Relaxed structures: RbC3O3

One point defect at a time was put into RbC3O3: O vacancy (site 2 of 2); C interstitial; He interstitial. The perfect cell has 28 atoms. Its lattice was held, and the atoms relaxed.

RbC3O3 (C2/m), relaxed in r2SCAN (VASP):
{"group": "C2/m", "cell": {"a": 12.415, "b": 8.397, "c": 3.742, "beta": 98.41}, "sites": [["C", "4g", 0, 0.3233, 0], ["C", "8j", 0.089, 0.4119, 0.8679], ["O", "4g", 0, 0.1746, 0], ["O", "8j", 0.1647, 0.3392, 0.7541], ["Rb", "4i", 0.1615, 0, 0.585]]}

RbC3O3 (C2/m), relaxed in PBEsol (VASP):
{"group": "C2/m", "cell": {"a": 12.385, "b": 8.369, "c": 3.796, "beta": 97.28}, "sites": [["C", "4g", 0, 0.3227, 0], ["C", "8j", 0.0893, 0.4115, 0.8649], ["O", "4g", 0, 0.173, 0], ["O", "8j", 0.1655, 0.3382, 0.7495], ["Rb", "4i", 0.1611, 0, 0.5829]]}

A neutral O vacancy (site 2 of 2) in RbC3O3 (C2/m), 28-atom cell, spin-polarized, relaxed in r2SCAN (VASP):
27
Lattice="-1.002 0 7.4164 5.7061 -4.1984 3.6311 5.7061 4.1984 3.6311" pbc="T T T"
Rb 1.747 0.142 2.221
O 5.753 -2.884 3.679
C 4.568 0.618 4.127
C 4.586 -0.847 4.168
O 3.629 -1.481 4.639
O 3.559 1.243 4.575
Rb 1.211 -0.148 5.865
O 7.346 1.469 6.431
O 7.392 -1.233 6.578
C 6.365 -0.616 6.93
C 6.347 0.86 6.863
C 5.151 1.602 7.3
O 5.158 2.854 7.307
C 5.189 -1.355 7.437
O 5.208 -2.602 7.495
C 3.938 0.867 7.695
C 3.983 -0.604 7.844
O 2.876 1.483 7.942
O 2.991 -1.205 8.303
Rb 9.262 -0.108 8.79
O 6.922 1.188 10.054
C 5.939 0.545 10.494
C 5.832 -0.84 10.576
O 4.741 2.578 10.923
C 4.715 1.337 10.994
C 4.795 -1.627 11.054
Rb 8.658 0.122 12.54

A neutral O vacancy (site 2 of 2) in RbC3O3 (C2/m), 28-atom cell, spin-polarized, relaxed in PBEsol (VASP):
27
Lattice="-0.9339 0 7.5343 5.7256 -4.1845 3.7439 5.7256 4.1845 3.7439" pbc="T T T"
Rb 1.782 0.226 2.309
O 5.779 -2.95 3.823
C 4.621 -0.911 4.332
C 4.58 0.551 4.258
O 3.565 1.174 4.703
O 3.686 -1.553 4.844
Rb 1.264 -0.2 6.016
O 7.401 1.542 6.584
O 7.469 -1.165 6.748
C 6.402 0.924 7.015
C 6.435 -0.552 7.101
C 5.195 1.658 7.441
O 5.19 2.914 7.429
C 5.275 -1.297 7.643
O 5.321 -2.542 7.751
C 3.988 0.916 7.845
C 4.049 -0.554 8.015
O 2.918 1.526 8.089
O 3.052 -1.162 8.466
Rb 9.295 -0.19 8.973
O 6.997 1.144 10.287
C 6.011 0.487 10.712
C 5.911 -0.901 10.794
O 4.77 2.509 11.064
C 4.772 1.27 11.192
C 4.887 -1.689 11.302
Rb 8.742 0.176 12.775

A neutral C interstitial in RbC3O3 (C2/m), 28-atom cell, relaxed in r2SCAN (VASP):
29
Lattice="-1.002 0 7.4164 5.7061 -4.1984 3.6311 5.7061 4.1984 3.6311" pbc="T T T"
Rb 1.831 -0.056 2.131
O 5.539 -2.629 3.649
C 5.512 -1.381 3.689
C 5.547 1.574 3.698
O 5.614 2.833 3.715
C 4.36 0.845 4.12
C 4.367 -0.611 4.192
O 3.316 1.469 4.461
O 3.386 -1.245 4.669
Rb 1.078 -0.201 5.694
O 7.338 -1.38 6.095
O 7.435 1.315 6.346
C 6.386 -0.776 6.631
C 6.414 0.696 6.715
C 5.263 -1.525 7.23
O 5.303 -2.776 7.292
C 5.255 1.424 7.268
O 5.233 2.676 7.261
C 4.109 -0.799 7.79
C 4.15 0.669 7.886
O 3.13 -1.423 8.25
O 3.261 1.266 8.528
Rb 9.346 0.161 8.797
O 7.767 -1.798 10.148
O 6.759 1.385 10.217
C 6.76 -1.267 10.372
C 5.728 0.827 10.635
C 5.65 -0.618 10.66
Rb 8.788 -0.014 12.625

A neutral C interstitial in RbC3O3 (C2/m), 28-atom cell, relaxed in PBEsol (VASP):
29
Lattice="-0.9339 0 7.5343 5.7256 -4.1845 3.7439 5.7256 4.1845 3.7439" pbc="T T T"
Rb 1.894 -0.119 2.161
O 5.488 -2.572 3.729
C 5.481 -1.322 3.793
C 5.528 1.631 3.828
O 5.604 2.892 3.858
C 4.339 -0.551 4.31
C 4.335 0.907 4.255
O 3.292 1.538 4.603
O 3.352 -1.194 4.772
Rb 1.063 -0.135 5.737
O 7.383 -1.443 6.14
O 7.515 1.256 6.438
C 6.45 -0.834 6.714
C 6.496 0.637 6.825
C 5.338 -1.577 7.338
O 5.363 -2.834 7.375
C 5.367 1.369 7.438
O 5.356 2.623 7.446
C 4.215 -0.852 7.962
C 4.284 0.613 8.097
O 3.244 -1.479 8.444
O 3.437 1.21 8.799
Rb 9.376 0.21 9.064
O 6.797 1.453 10.432
O 7.842 -1.803 10.572
C 6.83 -1.234 10.708
C 5.706 -0.563 10.905
C 5.777 0.884 10.867
Rb 8.912 -0.062 12.959

A neutral He interstitial in RbC3O3 (C2/m), 28-atom cell, relaxed in r2SCAN (VASP):
29
Lattice="-1.002 0 7.4164 5.7061 -4.1984 3.6311 5.7061 4.1984 3.6311" pbc="T T T"
Rb 1.721 0.103 2.19
C 5.691 -1.584 3.621
C 5.741 1.381 3.658
O 5.764 2.628 3.687
C 4.507 -0.83 4.068
C 4.556 0.645 4.137
O 3.478 -1.428 4.439
O 3.572 1.263 4.586
Rb 1.259 -0.218 6.011
O 7.294 -1.231 6.204
O 7.324 1.454 6.303
C 6.307 -0.633 6.676
C 6.34 0.843 6.757
O 5.05 -2.617 7
C 5.118 -1.379 7.138
C 5.218 1.579 7.372
O 5.238 2.826 7.426
C 4.024 -0.646 7.801
C 4.088 0.824 7.948
O 3.029 -1.258 8.239
He 7.086 -2.225 8.349
O 3.173 1.416 8.547
Rb 9.191 -0.08 8.772
O 6.899 1.204 10.118
O 6.989 -1.471 10.513
C 5.903 0.618 10.591
C 5.928 -0.853 10.716
O 4.663 -2.831 10.971
Rb 8.708 0.092 12.495

A neutral He interstitial in RbC3O3 (C2/m), 28-atom cell, relaxed in PBEsol (VASP):
29
Lattice="-0.9339 0 7.5343 5.7256 -4.1845 3.7439 5.7256 4.1845 3.7439" pbc="T T T"
Rb 1.76 0.156 2.258
C 5.771 1.332 3.815
O 5.816 2.579 3.878
C 4.51 -0.876 4.167
C 4.569 0.6 4.267
O 3.467 -1.475 4.51
O 3.579 1.222 4.71
Rb 1.324 -0.287 6.161
O 7.37 -1.193 6.403
O 7.37 1.504 6.407
C 6.367 -0.583 6.836
C 6.4 0.896 6.9
O 5.04 -2.543 7.032
C 5.148 -1.316 7.243
C 5.306 1.634 7.565
O 5.344 2.883 7.644
C 4.086 -0.583 7.959
C 4.189 0.879 8.169
O 3.08 -1.192 8.391
He 7.006 -2.291 8.55
O 3.304 1.469 8.821
Rb 9.267 -0.117 8.986
O 6.989 1.146 10.361
O 7.081 -1.534 10.779
C 5.993 0.562 10.844
C 6.015 -0.911 10.971
O 4.721 -2.882 11.15
C 4.761 -1.633 11.255
Rb 8.781 0.152 12.728
